Relaxed structures: Hf4AgCu

A uniaxial stress strained Hf4AgCu along [001]. Positive strain is tensile. Indices refer to the conventional cell of the ordered crystal (C2/m). On the tetragonal axes of the simpler crystal in which Cu and Ag aren't told apart, [001] is of the type <100>. The atoms and the rest of the lattice relaxed, so that the only stress is the imposed one.

Hf4AgCu (C2/m), -1% uniaxial strain along [001], relaxed in PBEsol (VASP):
{"group": "C2/m", "cell": {"a": 11.818, "b": 3.166, "c": 6.288, "beta": 105.31}, "sites": [["Ag", "2a", 0, 0, 0], ["Cu", "2c", 0, 0, 0.5], ["Hf", "4i", 0.1588, 0.5, 0.3364], ["Hf", "4i", 0.1619, 0.5, 0.8249]]}

Hf4AgCu (C2/m), -2% uniaxial strain along [001], relaxed in PBEsol (VASP):
{"group": "C2/m", "cell": {"a": 11.878, "b": 3.168, "c": 6.224, "beta": 105.07}, "sites": [["Ag", "2a", 0, 0, 0], ["Cu", "2c", 0, 0, 0.5], ["Hf", "4i", 0.159, 0.5, 0.3361], ["Hf", "4i", 0.162, 0.5, 0.8252]]}

Hf4AgCu (C2/m), -3% uniaxial strain along [001], relaxed in PBEsol (VASP):
{"group": "C2/m", "cell": {"a": 11.939, "b": 3.17, "c": 6.161, "beta": 104.84}, "sites": [["Ag", "2a", 0, 0, 0], ["Cu", "2c", 0, 0, 0.5], ["Hf", "4i", 0.1592, 0.5, 0.3359], ["Hf", "4i", 0.162, 0.5, 0.8256]]}

Hf4AgCu (C2/m), -3% uniaxial strain along [001], other dimensions held, relaxed in PBEsol (VASP):
{"group": "C2/m", "cell": {"a": 11.736, "b": 3.163, "c": 6.161, "beta": 105.1}, "sites": [["Ag", "2a", 0, 0, 0], ["Cu", "2c", 0, 0, 0.5], ["Hf", "4i", 0.1586, 0.5, 0.336], ["Hf", "4i", 0.1617, 0.5, 0.825]]}
